Relaxed structures: Ag2CdTiS2Te2

In Ag2CdTiS2Te2, every Ti atom was replaced by V, Ge or Hf. Each began in the structure of Ag2CdTiS2Te2, and the atoms and the lattice relaxed within its symmetry.

Ag2CdTiS2Te2 (Fmm2), relaxed in r2SCAN (our DFT code):
{"group": "Fmm2", "cell": {"a": 8.347, "b": 8.751, "c": 12.031}, "sites": [["Ag", "8b", 0.25, 0.25, 0.0031], ["Cd", "4a", 0, 0, 0.2229], ["S", "8d", 0.2343, 0, 0.6081], ["Te", "8c", 0, 0.2285, 0.8477], ["Ti", "4a", 0, 0, 0.7074]]}

Ag2CdTiS2Te2 (Fmm2), relaxed in PBEsol (our DFT code):
{"group": "Fmm2", "cell": {"a": 8.247, "b": 8.637, "c": 11.82}, "sites": [["Ag", "8b", 0.25, 0.25, 0.0043], ["Cd", "4a", 0, 0, 0.2255], ["S", "8d", 0.2389, 0, 0.6059], ["Te", "8c", 0, 0.2259, 0.8493], ["Ti", "4a", 0, 0, 0.7038]]}

Ag2CdTiS2Te2 (Fmm2), relaxed in vdW-DF3-opt2 (Quantum ESPRESSO):
{"group": "Fmm2", "cell": {"a": 8.308, "b": 8.746, "c": 11.971}, "sites": [["Ag", "8b", 0.25, 0.25, 0.0047], ["Cd", "4a", 0, 0, 0.2258], ["S", "8d", 0.2369, 0, 0.6062], ["Te", "8c", 0, 0.2257, 0.8481], ["Ti", "4a", 0, 0, 0.7045]]}

Ag2CdTiS2Te2 (Fmm2), relaxed in HSE06 (our DFT code):
{"group": "Fmm2", "cell": {"a": 8.362, "b": 8.722, "c": 12.172}, "sites": [["Ag", "8b", 0.25, 0.25, 0.0011], ["Cd", "4a", 0, 0, 0.2242], ["S", "8d", 0.2328, 0, 0.6105], ["Te", "8c", 0, 0.2272, 0.8468], ["Ti", "4a", 0, 0, 0.7074]]}

Ag2CdTiS2Te2 (Fmm2), relaxed in HISS (our DFT code):
{"group": "Fmm2", "cell": {"a": 8.348, "b": 8.681, "c": 12.16}, "sites": [["Ag", "8b", 0.25, 0.25, 0.0004], ["Cd", "4a", 0, 0, 0.2236], ["S", "8d", 0.2324, 0, 0.6115], ["Te", "8c", 0, 0.228, 0.8465], ["Ti", "4a", 0, 0, 0.7076]]}

Ag2CdTiS2Te2 (Fmm2), relaxed in rev-vdW-DF2 (CP2K):
{"group": "Fmm2", "cell": {"a": 8.353, "b": 8.833, "c": 12.13}, "sites": [["Ag", "8b", 0.25, 0.25, 0.0051], ["Cd", "4a", 0, 0, 0.2259], ["S", "8d", 0.2345, 0, 0.6067], ["Te", "8c", 0, 0.225, 0.8468], ["Ti", "4a", 0, 0, 0.7052]]}

Ag2CdVS2Te2 (Fmm2), spin-polarized, relaxed in PBEsol (our DFT code):
{"group": "Fmm2", "cell": {"a": 8.139, "b": 8.633, "c": 11.688}, "sites": [["Ag", "8b", 0.25, 0.25, 0.005], ["Cd", "4a", 0, 0, 0.2294], ["S", "8d", 0.2355, 0, 0.6067], ["Te", "8c", 0, 0.2202, 0.8467], ["V", "4a", 0, 0, 0.702]]}

Ag2CdVS2Te2 (Fmm2), spin-polarized, relaxed in HSE06 (our DFT code):
{"group": "Fmm2", "cell": {"a": 8.323, "b": 8.664, "c": 12.059}, "sites": [["Ag", "8b", 0.25, 0.25, 0.4999], ["Cd", "4a", 0, 0, 0.2317], ["S", "8d", 0.2326, 0, 0.6127], ["Te", "8c", 0, 0.2198, 0.8451], ["V", "4a", 0, 0, 0.7011]]}

Ag2CdHfS2Te2 (Fmm2), relaxed in PBEsol (our DFT code):
{"group": "Fmm2", "cell": {"a": 8.454, "b": 8.721, "c": 11.929}, "sites": [["Ag", "8b", 0.25, 0.25, 0.0035], ["Cd", "4a", 0, 0, 0.2236], ["Hf", "4a", 0, 0, 0.7039], ["S", "8d", 0.2464, 0, 0.6033], ["Te", "8c", 0, 0.2351, 0.8536]]}

Ag2CdHfS2Te2 (Fmm2), relaxed in vdW-DF3-opt2 (Quantum ESPRESSO):
{"group": "Fmm2", "cell": {"a": 8.513, "b": 8.834, "c": 12.085}, "sites": [["Ag", "8b", 0.25, 0.25, 0.0039], ["Cd", "4a", 0, 0, 0.224], ["Hf", "4a", 0, 0, 0.7046], ["S", "8d", 0.2448, 0, 0.6035], ["Te", "8c", 0, 0.235, 0.8524]]}

Ag2CdHfS2Te2 (Fmm2), relaxed in HSE06 (our DFT code):
{"group": "Fmm2", "cell": {"a": 8.542, "b": 8.858, "c": 12.298}, "sites": [["Ag", "8b", 0.25, 0.25, 0.0006], ["Cd", "4a", 0, 0, 0.2221], ["Hf", "4a", 0, 0, 0.7089], ["S", "8d", 0.2409, 0, 0.6072], ["Te", "8c", 0, 0.2379, 0.8508]]}

Ag2CdHfS2Te2 (Fmm2), relaxed in HISS (our DFT code):
{"group": "Fmm2", "cell": {"a": 8.514, "b": 8.837, "c": 12.284}, "sites": [["Ag", "8b", 0.25, 0.25, 0.0002], ["Cd", "4a", 0, 0, 0.2214], ["Hf", "4a", 0, 0, 0.7096], ["S", "8d", 0.2408, 0, 0.608], ["Te", "8c", 0, 0.2391, 0.8504]]}

Ag2CdHfS2Te2 (Fmm2), relaxed in rev-vdW-DF2 (CP2K):
{"group": "Fmm2", "cell": {"a": 8.519, "b": 8.911, "c": 12.274}, "sites": [["Ag", "8b", 0.25, 0.25, 0.0046], ["Cd", "4a", 0, 0, 0.2247], ["Hf", "4a", 0, 0, 0.7052], ["S", "8d", 0.2418, 0, 0.6039], ["Te", "8c", 0, 0.2335, 0.8506]]}
